Relaxed structures: YPO4

Shear strain was applied to YPO4 between [100] and [001]. The strain is the decrease of the right angle between them, in hundredths of a radian. Only the atoms relaxed in the strained cells.

YPO4 (I41/amd), relaxed in optB88-vdW (VASP):
{"group": "I4_1/amd", "origin": 2, "cell": {"a": 6.904, "c": 6.066}, "sites": [["O", "16h", 0, 0.0745, 0.7152], ["P", "4a", 0, 0.25, 0.875], ["Y", "4b", 0, 0.25, 0.375]]}

YPO4 (I41/amd), +2.25% shear strain between [100] and [001], relaxed in r2SCAN (our DFT code):
{"group": "C2/m", "cell": {"a": 9.061, "b": 6.904, "c": 6.026, "beta": 130.38}, "sites": [["O", "4i", 0.0753, 0.5, 0.3619], ["O", "4i", 0.0755, 0, 0.2936], ["O", "8j", 0.2493, 0.1746, 0.7837], ["P", "4i", 0.2489, 0, 0.624], ["Y", "4i", 0.2494, 0.5, 0.8744]]}

YPO4 (I41/amd), +2.25% shear strain between [100] and [001], relaxed in PBEsol (our DFT code):
{"group": "C2/m", "cell": {"a": 9.036, "b": 6.891, "c": 6.002, "beta": 130.32}, "sites": [["O", "4i", 0.0745, 0.5, 0.3631], ["O", "4i", 0.0746, 0, 0.2908], ["O", "8j", 0.2493, 0.1755, 0.7856], ["P", "4i", 0.2488, 0, 0.6239], ["Y", "4i", 0.2494, 0.5, 0.8744]]}

YPO4 (I41/amd), +4.5% shear strain between [100] and [001], relaxed in r2SCAN (our DFT code):
{"group": "C2/m", "cell": {"a": 8.959, "b": 6.904, "c": 6.027, "beta": 129.65}, "sites": [["O", "4i", 0.0751, 0.5, 0.3639], ["O", "4i", 0.0757, 0, 0.2963], ["O", "8j", 0.2487, 0.1747, 0.7833], ["P", "4i", 0.2478, 0, 0.6232], ["Y", "4i", 0.2488, 0.5, 0.8736]]}

YPO4 (I41/amd), +4.5% shear strain between [100] and [001], relaxed in PBEsol (our DFT code):
{"group": "C2/m", "cell": {"a": 8.934, "b": 6.891, "c": 6.003, "beta": 129.58}, "sites": [["O", "4i", 0.0745, 0.5, 0.3652], ["O", "4i", 0.0746, 0, 0.2934], ["O", "8j", 0.2487, 0.1755, 0.7851], ["P", "4i", 0.2476, 0, 0.623], ["Y", "4i", 0.2488, 0.5, 0.8737]]}

YPO4 (I41/amd), +6.75% shear strain between [100] and [001], relaxed in r2SCAN (our DFT code):
{"group": "C2/m", "cell": {"a": 8.857, "b": 6.904, "c": 6.029, "beta": 128.91}, "sites": [["O", "4i", 0.0749, 0.5, 0.3658], ["O", "4i", 0.0759, 0, 0.2993], ["O", "8j", 0.2482, 0.1747, 0.7831], ["P", "4i", 0.2468, 0, 0.6227], ["Y", "4i", 0.2481, 0.5, 0.8729]]}

YPO4 (I41/amd), +6.75% shear strain between [100] and [001], relaxed in PBEsol (our DFT code):
{"group": "C2/m", "cell": {"a": 8.832, "b": 6.891, "c": 6.005, "beta": 128.84}, "sites": [["O", "4i", 0.0744, 0.5, 0.3673], ["O", "4i", 0.0747, 0, 0.2963], ["O", "8j", 0.2481, 0.1756, 0.7849], ["P", "4i", 0.2465, 0, 0.6223], ["Y", "4i", 0.2481, 0.5, 0.8729]]}

YPO4 (I41/amd), +6.75% shear strain between [100] and [001], relaxed in optB88-vdW (VASP):
{"group": "C2/m", "cell": {"a": 8.883, "b": 6.904, "c": 6.069, "beta": 129.11}, "sites": [["O", "4i", 0.0742, 0.5, 0.3657], ["O", "4i", 0.0748, 0, 0.2979], ["O", "8j", 0.2486, 0.1756, 0.7839], ["P", "4i", 0.2469, 0, 0.6227], ["Y", "4i", 0.2486, 0.5, 0.8734]]}

YPO4 (I41/amd), +6.75% shear strain between [100] and [001], relaxed in LDA (CP2K):
{"group": "C2/m", "cell": {"a": 8.745, "b": 6.805, "c": 5.966, "beta": 129.03}, "sites": [["O", "4i", 0.0736, 0, 0.2945], ["O", "4i", 0.0742, 0.5, 0.3684], ["O", "8j", 0.2483, 0.1762, 0.7858], ["P", "4i", 0.2463, 0, 0.622], ["Y", "4i", 0.2487, 0.5, 0.8735]]}
